KCuCdS2 (I-4m2)

This crystal was modelled from KCuMnS2 (I-4m2; itself made from KLiMnS2 by substitution) by replacing Mn by Cd.

PBEsol: plane-wave DFT (GPAW), gave the structure
optB86b-vdW+U: plane-wave DFT (VASP; U = 4.5 eV on Mn d, U = 5.2 eV on Cu d), at the PBEsol geometry
MACE-MPA-0: machine-learned potential, relaxed for itself
TPSS: meta-GGA DFT (VASP), at the PBEsol geometry

Computing times, on virtual CPUs of a shared server
Method | k-points | One run
PBEsol (GPAW) | 7×7×7 | 2.7 min on 2 CPUs
optB86b-vdW+U (VASP) | 7×7×7 | not given
TPSS (VASP) | 7×7×7 | not given
MACE-MPA-0 | n/a | under 1 s on 1 CPU
One run is the wall time to compute the 5-atom cell from scratch, at fixed geometry with those k-points, plus any analysis of its bands, orbitals and charges, which differs between methods.

A machine-learned potential finds that this structure, once disturbed, distorts and gains at least 33 meV per atom. The formation energy's elemental references include the S8 molecule.

Property | Method and value
Band gap (eV) | PBEsol gives 0.85, optB86b-vdW+U gives 1.38, TPSS gives 1.06
Formation energy (eV/atom) | PBEsol gives −0.661, MACE-MPA-0 gives −0.644
Volume per atom (Å³) | PBEsol gives 21.45, MACE-MPA-0 gives 23.44
Harmonic-mean electron mass (m_e) | PBEsol gives 0.200

In PBEsol the gap is indirect; the valence edge is mainly Cu d and S p; the conduction edge is mainly S s and S p.

At 0 K, MACE-MPA-0 finds it unstable, with imaginary vibration at the zone centre (down to 47i cm⁻¹).

The crystal is tetragonal (I-4m2). Its primitive cell in extended XYZ format, in Å:
5
Lattice="0 -3.9981 0 -3.9981 0 0 1.999 -1.999 -6.7091" pbc="T T T"
S 0 -3.998 -4.878
S -1.999 -1.999 -1.832
K 0 0 0
Cd 0 -1.999 -3.355
Cu -1.999 -3.998 -3.355